Relaxed structures: In2PAs

One point defect at a time was put into In2PAs: P vacancy (site 2 of 2); In interstitial. The perfect cell has 32 atoms. Its lattice was held, and the atoms relaxed.

A neutral P vacancy (site 2 of 2) in In2PAs (P3m1), 32-atom cell, spin-polarized, relaxed in PBE (VASP):
{"group": "P3m1", "cell": {"a": 8.572, "c": 14.09}, "sites": [["As", "1a", 0, 0, 0.19], ["As", "1c", "2/3", "1/3", 0.9346], ["As", "3d", 0.0026, 0.5013, 0.1911], ["As", "3d", 0.1658, 0.3317, 0.9292], ["In", "1a", 0, 0, 0.5274], ["In", "1a", 0, 0, 0], ["In", "1c", "2/3", "1/3", 0.2554], ["In", "1c", "2/3", "1/3", 0.7441], ["In", "3d", 0.0006, 0.5003, 0.4979], ["In", "3d", 0.0019, 0.501, 0.9993], ["In", "3d", 0.1653, 0.3306, 0.7367], ["In", "3d", 0.1653, 0.3306, 0.2606], ["P", "1c", "2/3", "1/3", 0.4392], ["P", "3d", 0.1632, 0.3265, 0.4459], ["P", "3d", 0.5013, 0.0026, 0.6823]]}

A neutral In interstitial in In2PAs (P3m1), 32-atom cell, relaxed in PBE (VASP):
{"group": "P3m1", "cell": {"a": 8.572, "c": 14.09}, "sites": [["As", "1a", 0, 0, 0.1835], ["As", "1c", "2/3", "1/3", 0.9116], ["As", "3d", 0.1666, 0.3332, 0.9285], ["As", "3d", 0.5072, 0.0145, 0.1876], ["In", "1a", 0, 0, 0.4959], ["In", "1a", 0, 0, 0.993], ["In", "1b", "1/3", "2/3", 0.0971], ["In", "1c", "2/3", "1/3", 0.2716], ["In", "1c", "2/3", "1/3", 0.7206], ["In", "3d", 0.0059, 0.5029, 0.4966], ["In", "3d", 0.164, 0.3281, 0.2548], ["In", "3d", 0.1656, 0.3311, 0.7376], ["In", "3d", 0.5085, 0.0171, 0.9896], ["P", "1a", 0, 0, 0.6791], ["P", "1c", "2/3", "1/3", 0.4508], ["P", "3d", 0.0053, 0.5027, 0.6795], ["P", "3d", 0.1663, 0.3326, 0.4373]]}
